Relaxed structures: BaAgSn3

In BaAgSn3, every Ba atom was replaced by Ca, Sr or Eu. Each began in the structure of BaAgSn3, and the atoms and the lattice relaxed within its symmetry.

BaAgSn3 (I4mm), relaxed in PBEsol (our DFT code):
{"group": "I4mm", "cell": {"a": 4.994, "c": 11.227}, "sites": [["Ag", "2a", 0, 0, 0.3553], ["Ba", "2a", 0, 0, 0.9966], ["Sn", "2a", 0, 0, 0.5963], ["Sn", "4b", 0, 0.5, 0.2448]]}

BaAgSn3 (I4mm), relaxed in PBEsol+U (VASP):
{"group": "I4mm", "cell": {"a": 4.993, "c": 11.231}, "sites": [["Ag", "2a", 0, 0, 0.3551], ["Ba", "2a", 0, 0, 0.9969], ["Sn", "2a", 0, 0, 0.5957], ["Sn", "4b", 0, 0.5, 0.245]]}

BaAgSn3 (I4mm), relaxed in HISS (our DFT code):
{"group": "I4mm", "cell": {"a": 5.017, "c": 11.446}, "sites": [["Ag", "2a", 0, 0, 0.3587], ["Ba", "2a", 0, 0, 0.9949], ["Sn", "2a", 0, 0, 0.5991], ["Sn", "4b", 0, 0.5, 0.2425]]}

BaAgSn3 (I4mm), relaxed in vdW-DF (SIESTA):
{"group": "I4mm", "cell": {"a": 5.245, "c": 11.642}, "sites": [["Ag", "2a", 0, 0, 0.3559], ["Ba", "2a", 0, 0, 0.9938], ["Sn", "2a", 0, 0, 0.5982], ["Sn", "4b", 0, 0.5, 0.245]]}

CaAgSn3 (I4mm), unstable to distortion according to a learned potential, relaxed in PBEsol+U (VASP):
{"group": "I4mm", "cell": {"a": 4.87, "c": 11.284}, "sites": [["Ag", "2a", 0, 0, 0.3588], ["Ca", "2a", 0, 0, 0.0007], ["Sn", "2a", 0, 0, 0.5912], ["Sn", "4b", 0, 0.5, 0.2435]]}

CaAgSn3 (I4mm), unstable to distortion according to a learned potential, relaxed in r2SCAN (our DFT code):
{"group": "I4mm", "cell": {"a": 4.911, "c": 11.359}, "sites": [["Ag", "2a", 0, 0, 0.3587], ["Ca", "2a", 0, 0, 0.0014], ["Sn", "2a", 0, 0, 0.5923], ["Sn", "4b", 0, 0.5, 0.2427]]}

CaAgSn3 (I4mm), unstable to distortion according to a learned potential, relaxed in HSE06 (our DFT code):
{"group": "I4mm", "cell": {"a": 4.885, "c": 11.548}, "sites": [["Ag", "2a", 0, 0, 0.3631], ["Ca", "2a", 0, 0, 0.9964], ["Sn", "2a", 0, 0, 0.5935], ["Sn", "4b", 0, 0.5, 0.2424]]}

SrAgSn3 (I4mm), relaxed in PBEsol (our DFT code):
{"group": "I4mm", "cell": {"a": 4.933, "c": 11.242}, "sites": [["Ag", "2a", 0, 0, 0.3579], ["Sn", "2a", 0, 0, 0.5946], ["Sn", "4b", 0, 0.5, 0.2444], ["Sr", "2a", 0, 0, 0.9965]]}

SrAgSn3 (I4mm), relaxed in PBEsol+U (VASP):
{"group": "I4mm", "cell": {"a": 4.933, "c": 11.254}, "sites": [["Ag", "2a", 0, 0, 0.3577], ["Sn", "2a", 0, 0, 0.594], ["Sn", "4b", 0, 0.5, 0.2446], ["Sr", "2a", 0, 0, 0.9967]]}

SrAgSn3 (I4mm), relaxed in HSE06 (our DFT code):
{"group": "I4mm", "cell": {"a": 4.981, "c": 11.398}, "sites": [["Ag", "2a", 0, 0, 0.3599], ["Sn", "2a", 0, 0, 0.5969], ["Sn", "4b", 0, 0.5, 0.243], ["Sr", "2a", 0, 0, 0.995]]}

SrAgSn3 (I4mm), relaxed in vdW-DF (SIESTA):
{"group": "I4mm", "cell": {"a": 5.179, "c": 11.574}, "sites": [["Ag", "2a", 0, 0, 0.3571], ["Sn", "2a", 0, 0, 0.5959], ["Sn", "4b", 0, 0.5, 0.2447], ["Sr", "2a", 0, 0, 0.9954]]}

EuAgSn3 (I4mm), spin-polarized, unstable to distortion according to a learned potential, relaxed in PBEsol+U (VASP):
{"group": "I4mm", "cell": {"a": 4.916, "c": 11.171}, "sites": [["Ag", "2a", 0, 0, 0.3563], ["Eu", "2a", 0, 0, 0.9997], ["Sn", "2a", 0, 0, 0.5928], ["Sn", "4b", 0, 0.5, 0.2445]]}

EuAgSn3 (I4mm), spin-polarized, unstable to distortion according to a learned potential, relaxed in r2SCAN (our DFT code):
{"group": "I4mm", "cell": {"a": 4.958, "c": 11.223}, "sites": [["Ag", "2a", 0, 0, 0.3561], ["Eu", "2a", 0, 0, 0.0007], ["Sn", "2a", 0, 0, 0.5936], ["Sn", "4b", 0, 0.5, 0.2437]]}

EuAgSn3 (I4mm), spin-polarized, unstable to distortion according to a learned potential, relaxed in HISS (our DFT code):
{"group": "I4mm", "cell": {"a": 4.934, "c": 11.398}, "sites": [["Ag", "2a", 0, 0, 0.3605], ["Eu", "2a", 0, 0, 0.997], ["Sn", "2a", 0, 0, 0.596], ["Sn", "4b", 0, 0.5, 0.2422]]}

EuAgSn3 (I4mm), spin-polarized, unstable to distortion according to a learned potential, relaxed in HSE06 (our DFT code):
{"group": "I4mm", "cell": {"a": 4.965, "c": 11.341}, "sites": [["Ag", "2a", 0, 0, 0.3588], ["Eu", "2a", 0, 0, 0.9979], ["Sn", "2a", 0, 0, 0.5955], ["Sn", "4b", 0, 0.5, 0.2428]]}

CaAgSn3 (I4mm), held on the lattice of BaAgSn3, relaxed in PBEsol (our DFT code):
{"group": "I4mm", "cell": {"a": 4.994, "c": 11.227}, "sites": [["Ag", "2a", 0, 0, 0.3536], ["Ca", "2a", 0, 0, 0.0072], ["Sn", "2a", 0, 0, 0.5913], ["Sn", "4b", 0, 0.5, 0.2429]]}

CaAgSn3 (I4mm), held on the lattice of BaAgSn3, relaxed in PBEsol+U (VASP):
{"group": "I4mm", "cell": {"a": 4.993, "c": 11.232}, "sites": [["Ag", "2a", 0, 0, 0.3534], ["Ca", "2a", 0, 0, 0.0075], ["Sn", "2a", 0, 0, 0.5907], ["Sn", "4b", 0, 0.5, 0.2431]]}

CaAgSn3 (I4mm), held on the lattice of BaAgSn3, relaxed in r2SCAN (our DFT code):
{"group": "I4mm", "cell": {"a": 5.048, "c": 11.395}, "sites": [["Ag", "2a", 0, 0, 0.3524], ["Ca", "2a", 0, 0, 0.0122], ["Sn", "2a", 0, 0, 0.5903], ["Sn", "4b", 0, 0.5, 0.2414]]}

CaAgSn3 (I4mm), held on the lattice of BaAgSn3, relaxed in HSE06 (our DFT code):
{"group": "I4mm", "cell": {"a": 5.037, "c": 11.443}, "sites": [["Ag", "2a", 0, 0, 0.3571], ["Ca", "2a", 0, 0, 0.0042], ["Sn", "2a", 0, 0, 0.5939], ["Sn", "4b", 0, 0.5, 0.2413]]}
